Relaxed structures: InB7N8

In InB7N8, every In atom was replaced by Sc or Sb. Each began in the structure of InB7N8, and the atoms and the lattice relaxed within its symmetry.

InB7N8 (Amm2), unstable to distortion according to a learned potential, relaxed in rev-vdW-DF2 (Quantum ESPRESSO):
{"group": "Amm2", "cell": {"a": 2.595, "b": 13.183, "c": 9.367}, "sites": [["B", "2a", 0, 0, 0.1529], ["B", "2a", 0, 0, 0.5893], ["B", "2b", 0.5, 0, 0.3716], ["B", "4d", 0, 0.2496, 0.6282], ["B", "4e", 0.5, 0.2491, 0.3795], ["In", "2b", 0.5, 0, 0.8601], ["N", "2a", 0, 0, 0.0085], ["N", "2a", 0, 0, 0.4408], ["N", "2b", 0.5, 0, 0.224], ["N", "2b", 0.5, 0, 0.6555], ["N", "4d", 0, 0.2488, 0.7956], ["N", "4e", 0.5, 0.2488, 0.5453]]}

ScB7N8 (Amm2), unstable to distortion according to a learned potential, relaxed in rev-vdW-DF2 (Quantum ESPRESSO):
{"group": "Amm2", "cell": {"a": 2.577, "b": 12.706, "c": 9.379}, "sites": [["B", "2a", 0, 0, 0.1433], ["B", "2a", 0, 0, 0.582], ["B", "2b", 0.5, 0, 0.3633], ["B", "4d", 0, 0.2473, 0.636], ["B", "4e", 0.5, 0.2485, 0.8884], ["N", "2a", 0, 0, 0.4319], ["N", "2a", 0, 0, 0.9964], ["N", "2b", 0.5, 0, 0.2147], ["N", "2b", 0.5, 0, 0.6491], ["N", "4d", 0, 0.244, 0.8039], ["N", "4e", 0.5, 0.249, 0.5532], ["Sc", "2b", 0.5, 0, 0.8564]]}

SbB7N8 (Amm2), unstable to distortion according to a learned potential, relaxed in rev-vdW-DF2 (Quantum ESPRESSO):
{"group": "Amm2", "cell": {"a": 2.583, "b": 13.218, "c": 9.544}, "sites": [["B", "2a", 0, 0, 0.2169], ["B", "2a", 0, 0, 0.6402], ["B", "2b", 0.5, 0, 0.4282], ["B", "4d", 0, 0.2499, 0.0727], ["B", "4e", 0.5, 0.2493, 0.3217], ["N", "2a", 0, 0, 0.074], ["N", "2a", 0, 0, 0.4939], ["N", "2b", 0.5, 0, 0.283], ["N", "2b", 0.5, 0, 0.7026], ["N", "4d", 0, 0.2491, 0.2389], ["N", "4e", 0.5, 0.25, 0.4893], ["Sb", "2b", 0.5, 0, 0.9159]]}
